Computed properties of Mg4Ta2O9 (P321)

This crystal was built from Mg4Ta2O9 (P-3c1) by rearranging the Mg and Ta atoms into a pattern of space group P321.

Method
PBEsol: plane-wave DFT (VASP), gave the structure
HSE06: hybrid DFT (VASP), at the PBEsol geometry
SevenNet-l3i5: machine-learned potential, relaxed for itself

Computing times, on virtual CPUs of a shared Intel Xeon server
Method | k-points | One run
PBEsol (VASP) | 7×7×2 | 3.5 min on 6 CPUs
r2SCAN (VASP) | 7×7×2 | 6.2 min on 6 CPUs
HSE06 (VASP) | 4×4×1 | 15 min on 16 CPUs
SevenNet-l3i5 | n/a | 2.5 s on 1 CPU
One run is the wall time to compute the 30-atom cell from scratch, at fixed geometry with those k-points, plus any analysis of its bands, orbitals and charges, which differs between methods.

Structure
data_Mg4Ta2O9
_symmetry_space_group_name_H-M 'P321'
_symmetry_Int_Tables_number 150
_cell_length_a 5.225
_cell_length_b 5.225
_cell_length_c 14.211
_cell_angle_alpha 90
_cell_angle_beta 90
_cell_angle_gamma 120
loop_
_atom_site_label
_atom_site_fract_x
_atom_site_fract_y
_atom_site_fract_z
O1 0.6543 0.0049 0.3195
O2 0.0372 0.3547 0.1594
O3 0 0.3001 0.5
O4 0 0.7167 0
Mg1 0 0 0.4107
Mg2 0.3333 0.6667 0.0537
Mg3 0.6667 0.3333 0.4662
Ta1 0 0 0.1065
Ta2 0.3333 0.6667 0.2724
Mg4 0.6667 0.3333 0.2405

Ta has 6 O at 1.85 to 2.26 Å.

Properties
Property | Method and value
Band gap (eV) | PBEsol gives 1.13, HSE06 gives 2.49
Formation energy (eV/atom) | PBEsol gives −2.795, SevenNet-l3i5 gives −2.711
Volume per atom (Å³) | PBEsol gives 11.20, SevenNet-l3i5 gives 11.50
Bulk modulus (GPa) | SevenNet-l3i5 gives 92
Harmonic-mean hole mass (m_e) | PBEsol gives 1.58

In PBEsol the gap is direct; the valence edge is mainly O p; the conduction edge is mainly Ta d.

Experiment
A sample of this composition has been made, with a cell that fits P-3c1 (quoted by Li et al., 2015).

Stability
At 0 K, SevenNet-l3i5 finds no imaginary vibration at the zone centre. In PBEsol another ordering, of space group P-3c1, lies 134 meV/atom lower.